Crystal record: RbCdBiBr2Cl4 (C2)

RbCdBiBr2Cl4 was modelled from CsCdBiBr6 (P312) by replacing Cs by Rb, then replacing 66.7% of the Br by Cl in an ordered pattern.

The geometry is from HSE06 (VASP, 450 eV cutoff) under symmetry constraints. Values from r2SCAN (VASP) and the machine-learned potential PET-OMAD-S follow a separate relaxation.

Computing times, on virtual CPUs of a shared Intel Xeon server
Method | k-points | One run
HSE06 (VASP) | 3×3×3 | 5.3 min on 12 CPUs
r2SCAN (VASP) | 4×4×4 | 4.4 min on 2 CPUs
LAK (VASP) | 4×4×4 | 10 min on 1 CPU
DD-r2SCANH (VASP) | 2×2×2 | 2.3 min on 4 CPUs
PET-OMAD-S | n/a | under 1 s on 1 CPU
One run is the wall time to compute the 9-atom cell from scratch, at fixed geometry with those k-points, plus any analysis of its bands, orbitals and charges, which differs between methods. One run of DD-r2SCANH (VASP) leaves out the run for its permittivity. Semilocal runs correct the energies, forces and stresses of HSE06 (VASP) for a coarse k-mesh, and a single run's time leaves them out.

Spin-orbit coupling is left out of the properties listed below, though the crystal holds Bi. The formation energy's elemental references include the Br2 molecule. The HSE06 k-mesh is coarse, which can put its gap about 0.05 eV off.

{"space_group": "C2 (No. 5)", "abc_angstrom": [7.184, 12.219, 7.375], "angles": [90, 92.78, 90], "sites": [["Br", "4c", 0.2939, 0.3137, 0.2685], ["Cl", "4c", 0.1941, 0.1851, 0.7015], ["Cl", "4c", 0.1385, 0.4936, 0.7037], ["Cd", "2b", 0, 0.33, 0.5], ["Rb", "2a", 0, 0.0219, 0], ["Bi", "2b", 0, 0.6633, 0.5]]}

Property | HSE06 | r2SCAN | PET-OMAD-S
Band gap (eV) | 4.74 | 4.22 | n/a
Formation energy (eV/atom) | −1.299 | −1.426 | −1.249
Volume per atom (Å³) | 35.92 | 34.99 | 34.33
Bulk modulus (GPa) | n/a | n/a | 13

In HSE06 the gap is indirect. The hybrid DD-r2SCANH in the program VASP disagrees on the band gap, giving 6.07 eV. LDA in the program VASP disagrees on the volume per atom, giving 31.59 Å³. Local-orbital optB88-vdW in the program SIESTA has no result, as it relaxes the crystal to another structure. TASK in the program GPAW has no result, as it didn't converge within the allowed steps.

At 0 K, PET-OMAD-S finds no imaginary vibration in a supercell of 72 atoms.